Computed properties of CdIn2SnAs4 (I-42m)

The starting structure is a calculated one, made by putting other elements into a structure from the Materials Project or the Crystallography Open Database and relaxing it with the learned potential PET-OMat.

How was it computed?
VASP relaxed the cell in r2SCAN, with PBE PAW potentials (As, Cd, In_d, Sn_d), a 450 eV cutoff, Gaussian smearing of 0.02 eV. That geometry also served for the hybrid HSE06 (VASP). A copy was also relaxed with PBEsol (VASP) and the machine-learned potential PET-OMat-S.

Computing times, on virtual CPUs of a shared Intel Xeon server
Method | k-points | One run
r2SCAN (VASP) | 6×6×6 | not given
r2SCAN (GPAW) | 6×6×6 | 5.2 min on 8 CPUs
PBEsol (VASP) | 6×6×6 | not given
r2SCAN+D3(BJ) (GPAW) | 6×6×6 | 13 min on 2 CPUs
TASK (GPAW) | 6×6×6 | 5.3 min on 2 CPUs
HSE06 (VASP) | 3×3×3 | not given
PET-OMat-S | n/a | under 1 s on 1 CPU
One run is the wall time to compute the 8-atom cell from scratch, at fixed geometry with those k-points, plus any analysis of its bands, orbitals and charges, which differs between methods.

Where are the atoms?
data_CdIn2SnAs4
_symmetry_space_group_name_H-M 'I-42m'
_symmetry_Int_Tables_number 121
_cell_length_a 6.129
_cell_length_b 6.129
_cell_length_c 12.121
_cell_angle_alpha 90
_cell_angle_beta 90
_cell_angle_gamma 90
loop_
_atom_site_label
_atom_site_fract_x
_atom_site_fract_y
_atom_site_fract_z
As1 0.2523 0.2523 0.1244
Cd1 0 0 0
In1 0 0.5 0.25
Sn1 0 0 0.5

Cd has 4 As at 2.66 Å; In has 4 As at 2.65 Å; Sn has 4 As at 2.62 Å.

What is known of its stability?
At 0 K, PBEsol finds no imaginary vibration at the zone centre.

What does the calculation predict?
Property | r2SCAN | HSE06 | PBEsol | PET-OMat-S
Band gap (eV) | 0.00 | 0.30 | 0.00 | n/a
Formation energy (eV/atom) | −0.298 | n/a | −0.141 | −0.178
Volume per atom (Å³) | 28.46 | n/a | 28.14 | 29.64
Bulk modulus (GPa) | 56 | n/a | 55 | 46
Shear modulus (GPa) | 27 | n/a | 25 | 23
Debye temperature from elasticity (K) | 241 | n/a | 232 | 222

It has no band gap in r2SCAN.